Hexagonal AlGa7B16 from first principles

This crystal was derived from AlB2 (P6/mmm) by replacing 87.5% of the Al by Ga in an ordered pattern.

r2SCAN: meta-GGA DFT (VASP), gave the structure
PBEsol: plane-wave DFT (VASP), relaxed for itself
PET-OMAD-S: machine-learned potential, relaxed for itself

Computing times, on virtual CPUs of a shared Intel Xeon server
Method | k-points | One run
r2SCAN (VASP) | 7×7×5 | not given
r2SCAN (GPAW) | 7×7×5 | 3.1 min on 6 CPUs
PBEsol (VASP) | 7×7×5 | not given
OFR2 (VASP) | 7×7×5 | not given
HSE06 (VASP) | 8×8×6 | not given
PET-OMAD-S | n/a | under 1 s on 1 CPU
One run is the wall time to compute the 24-atom cell from scratch, at fixed geometry with those k-points, plus any analysis of its bands, orbitals and charges, which differs between methods. HSE06 (VASP) takes its exact exchange from every second k-point along each axis.

A machine-learned potential finds that this structure, once disturbed, distorts and gains at least 27 meV per atom. The density of states is a broadened average over interpolated bands, and can be 20% or more from the value at the Fermi level itself.

data_AlGa7B16
_symmetry_space_group_name_H-M 'P6/mmm'
_symmetry_Int_Tables_number 191
_cell_length_a 6.097
_cell_length_b 6.097
_cell_length_c 6.915
_cell_angle_alpha 90
_cell_angle_beta 90
_cell_angle_gamma 120
loop_
_atom_site_label
_atom_site_fract_x
_atom_site_fract_y
_atom_site_fract_z
B1 0.3333 0.6667 0.2472
B2 0.1661 0.3322 0.2435
Ga1 0 0.5 0
Ga2 0 0.5 0.5
Al1 0 0 0
Ga3 0 0 0.5

Property | Method and value
Formation energy (eV/atom) | r2SCAN gives 0.356, PBEsol gives 0.292, PET-OMAD-S gives 0.344
Volume per atom (Å³) | r2SCAN gives 9.28, PBEsol gives 9.19, PET-OMAD-S gives 9.58
Density of states within 0.4 eV of E_F (states/eV per atom) | r2SCAN gives 0.15, PBEsol gives 0.16

It has no band gap in r2SCAN, and the states at the Fermi level are mainly B p and Ga s. It has none in HSE06 either.

At 0 K, PET-OMAD-S finds it unstable, with imaginary vibration at the zone centre (down to 111i cm⁻¹). In r2SCAN it is unstable against its elements.